Relaxed structures: MgS

The crystal structure of MgS was changed from P63mc to wurtzite or NiAs type. The composition was held, and the atoms and the lattice relaxed within each structure's symmetry.

MgS (P63mc), started as P63mc, relaxed in r2SCAN (VASP):
{"group": "P6_3mc", "cell": {"a": 4.0, "c": 52.15}, "sites": [["Mg", "2a", 0, 0, 0.0001], ["Mg", "2a", 0, 0, 0.1248], ["Mg", "2a", 0, 0, 0.3125], ["Mg", "2b", "1/3", "2/3", 0.0626], ["Mg", "2b", "1/3", "2/3", 0.2499], ["Mg", "2b", "1/3", "2/3", 0.4376], ["Mg", "2b", "1/3", "2/3", 0.6874], ["Mg", "2b", "1/3", "2/3", 0.875], ["S", "2a", 0, 0, 0.047], ["S", "2a", 0, 0, 0.1718], ["S", "2a", 0, 0, 0.3594], ["S", "2b", "1/3", "2/3", 0.1095], ["S", "2b", "1/3", "2/3", 0.2969], ["S", "2b", "1/3", "2/3", 0.4845], ["S", "2b", "1/3", "2/3", 0.7343], ["S", "2b", "1/3", "2/3", 0.922]]}

MgS (P63mc), started as P63mc, relaxed in r2SCAN-L (VASP):
{"group": "P6_3mc", "cell": {"a": 3.981, "c": 51.884}, "sites": [["Mg", "2a", 0, 0, 0.0001], ["Mg", "2a", 0, 0, 0.1249], ["Mg", "2a", 0, 0, 0.3123], ["Mg", "2b", "1/3", "2/3", 0.0627], ["Mg", "2b", "1/3", "2/3", 0.2499], ["Mg", "2b", "1/3", "2/3", 0.4376], ["Mg", "2b", "1/3", "2/3", 0.6874], ["Mg", "2b", "1/3", "2/3", 0.8749], ["S", "2a", 0, 0, 0.0471], ["S", "2a", 0, 0, 0.1718], ["S", "2a", 0, 0, 0.3593], ["S", "2b", "1/3", "2/3", 0.1095], ["S", "2b", "1/3", "2/3", 0.2968], ["S", "2b", "1/3", "2/3", 0.4845], ["S", "2b", "1/3", "2/3", 0.7344], ["S", "2b", "1/3", "2/3", 0.9219]]}

MgS (P63mc), started as P63mc, relaxed in SCAN0 (VASP):
{"group": "P6_3mc", "cell": {"a": 3.981, "c": 51.935}, "sites": [["Mg", "2a", 0, 0, 0.0001], ["Mg", "2a", 0, 0, 0.1246], ["Mg", "2a", 0, 0, 0.3125], ["Mg", "2b", "1/3", "2/3", 0.0625], ["Mg", "2b", "1/3", "2/3", 0.25], ["Mg", "2b", "1/3", "2/3", 0.4377], ["Mg", "2b", "1/3", "2/3", 0.6873], ["Mg", "2b", "1/3", "2/3", 0.8751], ["S", "2a", 0, 0, 0.047], ["S", "2a", 0, 0, 0.1716], ["S", "2a", 0, 0, 0.3595], ["S", "2b", "1/3", "2/3", 0.1093], ["S", "2b", "1/3", "2/3", 0.297], ["S", "2b", "1/3", "2/3", 0.4846], ["S", "2b", "1/3", "2/3", 0.7343], ["S", "2b", "1/3", "2/3", 0.922]]}

MgS (P63/mmc), relaxed in r2SCAN (VASP):
{"group": "P6_3/mmc", "cell": {"a": 3.639, "c": 6.134}, "sites": [["Mg", "2a", 0, 0, 0], ["S", "2c", "1/3", "2/3", 0.25]]}

MgS (P63/mmc), relaxed in r2SCAN-L (VASP):
{"group": "P6_3/mmc", "cell": {"a": 3.624, "c": 6.098}, "sites": [["Mg", "2a", 0, 0, 0], ["S", "2c", "1/3", "2/3", 0.25]]}

MgS (P63/mmc), relaxed in SCAN0 (VASP):
{"group": "P6_3/mmc", "cell": {"a": 3.623, "c": 6.11}, "sites": [["Mg", "2a", 0, 0, 0], ["S", "2c", "1/3", "2/3", 0.25]]}
